Relaxed structures: IrNiCuAl3

One point defect at a time was put into IrNiCuAl3: Al-on-Ni antisite; Al-on-Ir antisite; O interstitial. The perfect cell has 24 atoms. Its lattice was held, and the atoms relaxed.

A neutral Al-on-Ni antisite in IrNiCuAl3 (P4mm), 24-atom cell, relaxed in PBE (VASP):
{"group": "I4mm", "cell": {"a": 5.956, "c": 17.668}, "sites": [["Al", "2a", 0, 0, 0.3308], ["Al", "8c", 0.2362, 0.2362, 0.753], ["Al", "8c", 0.2439, 0.2439, 0.9152], ["Al", "8c", 0.2446, 0.2446, 0.0819], ["Cu", "2a", 0, 0, 0.4965], ["Cu", "2a", 0, 0, 0.9984], ["Cu", "4b", 0, 0.5, 0.4975], ["Ir", "2a", 0, 0, 0.177], ["Ir", "2a", 0, 0, 0.6608], ["Ir", "4b", 0, 0.5, 0.1665], ["Ni", "2a", 0, 0, 0.8376], ["Ni", "4b", 0, 0.5, 0.3352]]}

A neutral Al-on-Ir antisite in IrNiCuAl3 (P4mm), 24-atom cell, relaxed in PBE (VASP) (doubtful: the result may have an error that comes from the set-up or the analysis):
{"group": "I4mm", "cell": {"a": 5.956, "c": 17.668}, "sites": [["Al", "2a", 0, 0, 0.673], ["Al", "8c", 0.2424, 0.2424, 0.2579], ["Al", "8c", 0.247, 0.247, 0.9122], ["Al", "8c", 0.2489, 0.2489, 0.0803], ["Cu", "2a", 0, 0, 0.4962], ["Cu", "2a", 0, 0, 0.9958], ["Cu", "4b", 0, 0.5, 0.4963], ["Ir", "2a", 0, 0, 0.1671], ["Ir", "4b", 0, 0.5, 0.167], ["Ni", "2a", 0, 0, 0.3395], ["Ni", "2a", 0, 0, 0.829], ["Ni", "4b", 0, 0.5, 0.3356]]}

A neutral O interstitial in IrNiCuAl3 (P4mm), 24-atom cell, relaxed in PBE (VASP):
25
Lattice="4.2117 4.2117 0 -4.2117 4.2117 0 4.2117 0 8.8338" pbc="T T T"
Al 2.137 2.114 0.155
Al 0.042 4.222 0.175
Al 4.226 4.203 0.155
Al 2.118 6.298 0.175
Ni -0.034 2.162 1.512
Ni -2.064 4.192 1.543
Ni 2.135 4.205 1.544
Ni -0.01 6.35 1.535
Al 1.987 2.075 2.837
Al 4.264 4.353 2.837
Al 0.02 4.244 2.896
Al 2.096 6.32 2.896
Cu 3.989 2.351 4.006
Cu -0.067 2.195 4.336
Cu 2.235 4.105 4.309
Cu -2.088 4.216 4.411
O 0.575 5.765 5.544
Al 2.092 2.134 5.922
Al 0.041 4.095 5.94
Al 4.205 4.248 5.922
Al 2.245 6.299 5.94
Ir 6.339 4.212 7.371
Ir 2.16 4.18 7.512
Ir 4.248 6.304 7.507
Ir 4.237 2.103 7.63
